Relaxed structures: Na2ClF

Films of Na2ClF with (110) faces were cut to different thicknesses. Each has the bulk's composition, and bare surfaces. Indices refer to the conventional cell of the ordered crystal (P4/mmm). On the cubic axes of the simpler crystal in which Cl and F aren't told apart, (110) is of the type {100}. The in-plane lattice was held at the bulk's, and all atoms relaxed.

The (110) surface of Na2ClF (P4/mmm), 5.3 Å film, relaxed in PBE (GPAW):
8
Lattice="5.2809 0 0 0 5.3245 0 0 0 15.6623" pbc="T T F"
Cl 2.64 2.662 6.208
Na 2.64 0 6.541
F 0 0 6.736
Na 0 2.662 6.719
Na 0 0 8.943
F 0 2.662 8.926
Na 2.64 2.662 9.121
Cl 2.64 0 9.454

The (110) surface of Na2ClF (P4/mmm), 8.0 Å film, relaxed in PBE (GPAW):
12
Lattice="5.2809 0 0 0 5.3245 0 0 0 18.3245" pbc="T T F"
Cl 2.64 2.662 6.233
Na 2.64 0 6.449
F 0 0 6.859
Na 0 2.662 6.893
Na 0 0 9.162
Cl 2.64 0 9.162
F 0 2.662 9.162
Na 2.64 2.662 9.162
Na 0 2.662 11.432
F 0 0 11.466
Na 2.64 0 11.876
Cl 2.64 2.662 12.092

The (110) surface of Na2ClF (P4/mmm), 10.6 Å film, relaxed in PBE (GPAW):
16
Lattice="5.2809 0 0 0 5.3245 0 0 0 20.9868" pbc="T T F"
Cl 2.64 2.662 6.238
Na 2.64 0 6.484
F 0 0 6.951
Na 0 2.662 6.977
Na 2.64 2.662 9.104
Cl 2.64 0 9.183
F 0 2.662 9.25
Na 0 0 9.276
F 0 0 11.737
Na 0 2.662 11.711
Cl 2.64 2.662 11.804
Na 2.64 0 11.883
Na 0 0 14.01
F 0 2.662 14.035
Na 2.64 2.662 14.503
Cl 2.64 0 14.749

The (110) surface of Na2ClF (P4/mmm), 13.3 Å film, relaxed in PBE (GPAW):
20
Lattice="5.2809 0 0 0 5.3245 0 0 0 23.6491" pbc="T T F"
Cl 2.64 2.662 6.251
Na 2.64 0 6.478
F 0 0 6.975
Na 0 2.662 7.01
Na 2.64 2.662 9.122
Cl 2.64 0 9.166
Na 0 0 9.313
F 0 2.662 9.288
F 0 0 11.825
Na 2.64 0 11.825
Na 0 2.662 11.825
Cl 2.64 2.662 11.825
Na 0 0 14.336
F 0 2.662 14.361
Cl 2.64 0 14.483
Na 2.64 2.662 14.527
Na 0 2.662 16.639
F 0 0 16.674
Na 2.64 0 17.171
Cl 2.64 2.662 17.398
